Computed properties of SnSiS4 (P2)

SnSiS4 was built from SnSiO4 (P2; itself made from SiO2 by substitution) by replacing O by S.

Method
Structure relaxed by PBE in the program GPAW. Also run on that structure: the hybrid PBE0 (VASP). Relaxed separately: the machine-learned potential MACE-MPA-0.

Computing times, on virtual CPUs of a shared server
Method | k-points | One run
PBE (GPAW) | 3×3×2 | 4.2 min on 6 CPUs
TPSS (VASP) | 3×3×2 | not given
PBE0 (VASP) | 2×2×1 | not given
MACE-MPA-0 | n/a | under 1 s on 1 CPU
One run is the wall time to compute the 18-atom cell from scratch, at fixed geometry with those k-points, plus any analysis of its bands, orbitals and charges, which differs between methods.

The PBE0 k-mesh misses a band edge, which was reached by a step of 0.09 eV along the PBE bands. The formation energy's elemental references include the S8 molecule.

Structure
The crystal is monoclinic (P2). Its primitive cell in POSCAR format:
SnSiS4
1.0
7.0922 0 -0.0306
0 5.9256 0
-0.0496 0 11.0668
S Si Sn
12 3 3
Direct
0.0577 0.7085 0.6459
0.7499 0.1559 0.5173
0.336 0.1409 0.7809
0.8862 0.1551 0.8637
0.5761 0.6739 0.6885
0.2744 0.6644 0.9388
0.1138 0.1551 0.1363
0.7256 0.6644 0.0612
0.4239 0.6739 0.3115
0.9423 0.7085 0.3541
0.664 0.1409 0.2191
0.2501 0.1559 0.4827
0.3059 0.7831 0.7555
0.6941 0.7831 0.2445
0 0.9505 0.5
0.6471 0.2694 0.7198
0 0.4474 0
0.3529 0.2694 0.2802

Stability
At 0 K, MACE-MPA-0 finds no imaginary vibration in a supercell of 72 atoms.

Properties
Property | PBE | PBE0 | MACE-MPA-0
Band gap (eV) | 1.54 | 3.36 | n/a
Formation energy (eV/atom) | −0.395 | n/a | −0.414
Volume per atom (Å³) | 25.84 | n/a | 25.93
Bulk modulus (GPa) | n/a | n/a | 22

In PBE the gap is nearly direct; the valence edge is mainly S p; the conduction edge is mainly S p and Sn s. PBE+D3(BJ) in the program VASP disagrees on the volume per atom, giving 23.80 Å³.